Relaxed structures: PbBi2Te4

In a sheet of PbBi2Te4, every Pb atom was replaced by Sn or Ba. Each began in the structure of PbBi2Te4, and the atoms and the in-plane lattice relaxed within its symmetry.

A sheet of PbBi2Te4, relaxed in PBE (SIESTA):
7
Lattice="4.4947 0 0 -2.2474 3.8925 0 0 0 24.3536" pbc="T T F"
Te 0 0 6.43
Bi 2.247 1.298 8.136
Te 0 2.595 10.192
Pb 0 0 12.177
Te 2.247 1.298 14.161
Bi 0 2.595 16.218
Te 0 0 17.923

A sheet of BaBi2Te4, relaxed in PBEsol (GPAW):
7
Lattice="4.4814 0 0 -2.2407 3.881 0 0 0 24.6048" pbc="T T F"
Te 0 0 6.468
Bi 2.241 1.294 8.107
Te 0 2.587 10.087
Ba 0 0 12.302
Te 2.241 1.294 14.517
Bi 0 2.587 16.498
Te 0 0 18.136

A sheet of BaBi2Te4, relaxed in PBE (SIESTA):
7
Lattice="4.5891 0 0 -2.2945 3.9742 0 0 0 24.6048" pbc="T T F"
Te 0 0 6.396
Bi 2.295 1.325 8.057
Te 0 2.649 10.09
Ba 0 0 12.302
Te 2.295 1.325 14.515
Bi 0 2.649 16.548
Te 0 0 18.209

A sheet of BaBi2Te4, held on the lattice of PbBi2Te4, relaxed in PBEsol (GPAW):
7
Lattice="4.3924 0 0 -2.1962 3.8039 0 0 0 24.3536" pbc="T T F"
Te 0 0 6.224
Bi 2.196 1.268 7.909
Te 0 2.536 9.924
Ba 0 0 12.177
Te 2.196 1.268 14.43
Bi 0 2.536 16.445
Te 0 0 18.13

A sheet of BaBi2Te4, held on the lattice of PbBi2Te4, relaxed in r2SCAN (VASP):
7
Lattice="4.4553 0 0 -2.2277 3.8584 0 0 0 24.3536" pbc="T T F"
Te 0 0 6.186
Bi 2.228 1.286 7.863
Te 0 2.572 9.907
Ba 0 0 12.177
Te 2.228 1.286 14.446
Bi 0 2.572 16.491
Te 0 0 18.167
